Relaxed structures: BiFeO3

The atoms and the lattice relaxed at zero pressure.

BiFeO3 (R3c), spin-polarized, relaxed in PBE+U (VASP):
{"group": "R3c", "cell": {"a": 5.619, "c": 14.051}, "sites": [["Bi", "6a", 0, 0, 0.4985], ["Fe", "6a", 0, 0, 0.2191], ["O", "18b", 0.1022, 0.3506, 0.2865]]}
